Relaxed structures: HfZrNi4

One point defect at a time was put into HfZrNi4: Hf-on-Ni antisite; Zr vacancy; Hf-on-Zr antisite. The perfect cell has 24 atoms. Its lattice was held, and the atoms relaxed.

A neutral Hf-on-Ni antisite in HfZrNi4 (F-43m), 24-atom cell, relaxed in r2SCAN:
{"group": "R3m", "cell": {"a": 9.744, "c": 11.933}, "sites": [["Hf", "3a", 0, 0, 0.3745], ["Hf", "3a", 0, 0, 0.9975], ["Hf", "9b", 0.1756, 0.3513, 0.3324], ["Ni", "9b", 0.0012, 0.5006, 0.3747], ["Ni", "9b", 0.0859, 0.1717, 0.5431], ["Ni", "9b", 0.1716, 0.0858, 0.206], ["Ni", "18c", 0.0853, 0.4184, 0.542], ["Zr", "3a", 0, 0, 0.7551], ["Zr", "9b", 0.017, 0.5085, 0.7507]]}

A neutral Hf-on-Ni antisite in HfZrNi4 (F-43m), 24-atom cell, relaxed in PBEsol:
{"group": "R3m", "cell": {"a": 9.692, "c": 11.871}, "sites": [["Hf", "3a", 0, 0, 0.3747], ["Hf", "3a", 0, 0, 0.9976], ["Hf", "9b", 0.1751, 0.3503, 0.3326], ["Ni", "9b", 0.0009, 0.5005, 0.3748], ["Ni", "9b", 0.0855, 0.1711, 0.5441], ["Ni", "9b", 0.171, 0.0855, 0.2053], ["Ni", "18c", 0.0851, 0.4182, 0.542], ["Zr", "3a", 0, 0, 0.7545], ["Zr", "9b", 0.0161, 0.508, 0.7504]]}

A neutral Zr vacancy in HfZrNi4 (F-43m), 24-atom cell, relaxed in r2SCAN:
{"group": "P-43m", "cell": {"a": 6.89}, "sites": [["Hf", "4e", 0.2052, 0.2052, 0.7948], ["Ni", "4e", 0.3784, 0.3784, 0.3784], ["Ni", "12i", 0.1312, 0.1312, 0.3837], ["Zr", "3c", 0, 0.5, 0.5]]}

A neutral Zr vacancy in HfZrNi4 (F-43m), 24-atom cell, relaxed in PBEsol:
{"group": "P-43m", "cell": {"a": 6.853}, "sites": [["Hf", "4e", 0.2065, 0.2065, 0.7935], ["Ni", "4e", 0.3782, 0.3782, 0.3782], ["Ni", "12i", 0.1311, 0.1311, 0.3836], ["Zr", "3c", 0, 0.5, 0.5]]}

A neutral Hf-on-Zr antisite in HfZrNi4 (F-43m), 24-atom cell, relaxed in r2SCAN:
{"group": "P-43m", "cell": {"a": 6.89}, "sites": [["Hf", "1a", 0, 0, 0], ["Hf", "4e", 0.2495, 0.2495, 0.7505], ["Ni", "4e", 0.3751, 0.3751, 0.3751], ["Ni", "12i", 0.1244, 0.1244, 0.3743], ["Zr", "3c", 0, 0.5, 0.5]]}

A neutral Hf-on-Zr antisite in HfZrNi4 (F-43m), 24-atom cell, relaxed in PBEsol:
{"group": "P-43m", "cell": {"a": 6.853}, "sites": [["Hf", "1a", 0, 0, 0], ["Hf", "4e", 0.2497, 0.2497, 0.7503], ["Ni", "4e", 0.3751, 0.3751, 0.3751], ["Ni", "12i", 0.1245, 0.1245, 0.3744], ["Zr", "3c", 0, 0.5, 0.5]]}
